Relaxed structures: W2IrPt

Biaxial strain was applied to W2IrPt in the (100) plane. Positive strain is tensile. Indices refer to the conventional cell of the ordered crystal (Pmm2). The atoms and the rest of the lattice relaxed, so that the only stress is the imposed one.

W2IrPt (Pmm2), relaxed in optB88-vdW (SIESTA):
{"group": "Pmm2", "cell": {"a": 2.777, "b": 4.5, "c": 4.924}, "sites": [["Ir", "1c", 0.5, 0, 0.6714], ["Pt", "1d", 0.5, 0.5, 0.3293], ["W", "1a", 0, 0, 0.1681], ["W", "1b", 0, 0.5, 0.8313]]}

W2IrPt (Pmm2), -0.75% biaxial strain in the (100) plane, relaxed in r2SCAN (VASP):
{"group": "Pmm2", "cell": {"a": 2.772, "b": 4.437, "c": 4.863}, "sites": [["Ir", "1c", 0.5, 0, 0.6714], ["Pt", "1d", 0.5, 0.5, 0.3292], ["W", "1a", 0, 0, 0.1682], ["W", "1b", 0, 0.5, 0.8312]]}

W2IrPt (Pmm2), -0.75% biaxial strain in the (100) plane, relaxed in PBEsol (VASP):
{"group": "Pmm2", "cell": {"a": 2.761, "b": 4.418, "c": 4.832}, "sites": [["Ir", "1c", 0.5, 0, 0.6712], ["Pt", "1d", 0.5, 0.5, 0.3293], ["W", "1a", 0, 0, 0.1689], ["W", "1b", 0, 0.5, 0.8306]]}

W2IrPt (Pmm2), -0.75% biaxial strain in the (100) plane, relaxed in optB88-vdW (SIESTA):
{"group": "Pmm2", "cell": {"a": 2.794, "b": 4.466, "c": 4.887}, "sites": [["Ir", "1c", 0.5, 0, 0.6719], ["Pt", "1d", 0.5, 0.5, 0.3288], ["W", "1a", 0, 0, 0.1685], ["W", "1b", 0, 0.5, 0.8308]]}

W2IrPt (Pmm2), -1.5% biaxial strain in the (100) plane, relaxed in r2SCAN (VASP):
{"group": "Pmm2", "cell": {"a": 2.787, "b": 4.404, "c": 4.827}, "sites": [["Ir", "1c", 0.5, 0, 0.6719], ["Pt", "1d", 0.5, 0.5, 0.3287], ["W", "1a", 0, 0, 0.1686], ["W", "1b", 0, 0.5, 0.8307]]}

W2IrPt (Pmm2), -1.5% biaxial strain in the (100) plane, relaxed in PBEsol (VASP):
{"group": "Pmm2", "cell": {"a": 2.776, "b": 4.385, "c": 4.796}, "sites": [["Ir", "1c", 0.5, 0, 0.6717], ["Pt", "1d", 0.5, 0.5, 0.3287], ["W", "1a", 0, 0, 0.1693], ["W", "1b", 0, 0.5, 0.8302]]}

W2IrPt (Pmm2), -1.5% biaxial strain in the (100) plane, relaxed in optB88-vdW (SIESTA):
{"group": "Pmm2", "cell": {"a": 2.812, "b": 4.433, "c": 4.85}, "sites": [["Ir", "1c", 0.5, 0, 0.6724], ["Pt", "1d", 0.5, 0.5, 0.3283], ["W", "1a", 0, 0, 0.1689], ["W", "1b", 0, 0.5, 0.8304]]}

W2IrPt (Pmm2), -2.25% biaxial strain in the (100) plane, relaxed in r2SCAN (VASP):
{"group": "Pmm2", "cell": {"a": 2.805, "b": 4.37, "c": 4.79}, "sites": [["Ir", "1c", 0.5, 0, 0.6723], ["Pt", "1d", 0.5, 0.5, 0.3282], ["W", "1a", 0, 0, 0.1692], ["W", "1b", 0, 0.5, 0.8303]]}

W2IrPt (Pmm2), -2.25% biaxial strain in the (100) plane, relaxed in PBEsol (VASP):
{"group": "Pmm2", "cell": {"a": 2.794, "b": 4.351, "c": 4.759}, "sites": [["Ir", "1c", 0.5, 0, 0.6722], ["Pt", "1d", 0.5, 0.5, 0.3282], ["W", "1a", 0, 0, 0.1699], ["W", "1b", 0, 0.5, 0.8298]]}

W2IrPt (Pmm2), -2.25% biaxial strain in the (100) plane, relaxed in optB88-vdW (SIESTA):
{"group": "Pmm2", "cell": {"a": 2.83, "b": 4.399, "c": 4.813}, "sites": [["Ir", "1c", 0.5, 0, 0.6729], ["Pt", "1d", 0.5, 0.5, 0.3278], ["W", "1a", 0, 0, 0.1693], ["W", "1b", 0, 0.5, 0.83]]}

W2IrPt (Pmm2), -2.25% biaxial strain in the (100) plane, other dimensions held, relaxed in r2SCAN (VASP):
{"group": "Pmm2", "cell": {"a": 2.757, "b": 4.37, "c": 4.79}, "sites": [["Ir", "1c", 0.5, 0, 0.6713], ["Pt", "1d", 0.5, 0.5, 0.3292], ["W", "1a", 0, 0, 0.1686], ["W", "1b", 0, 0.5, 0.8309]]}

W2IrPt (Pmm2), -2.25% biaxial strain in the (100) plane, other dimensions held, relaxed in PBEsol (VASP):
{"group": "Pmm2", "cell": {"a": 2.746, "b": 4.351, "c": 4.759}, "sites": [["Ir", "1c", 0.5, 0, 0.6712], ["Pt", "1d", 0.5, 0.5, 0.3292], ["W", "1a", 0, 0, 0.1693], ["W", "1b", 0, 0.5, 0.8304]]}

W2IrPt (Pmm2), -2.25% biaxial strain in the (100) plane, other dimensions held, relaxed in optB88-vdW (SIESTA):
{"group": "Pmm2", "cell": {"a": 2.777, "b": 4.399, "c": 4.813}, "sites": [["Ir", "1c", 0.5, 0, 0.6717], ["Pt", "1d", 0.5, 0.5, 0.3289], ["W", "1a", 0, 0, 0.1688], ["W", "1b", 0, 0.5, 0.8306]]}
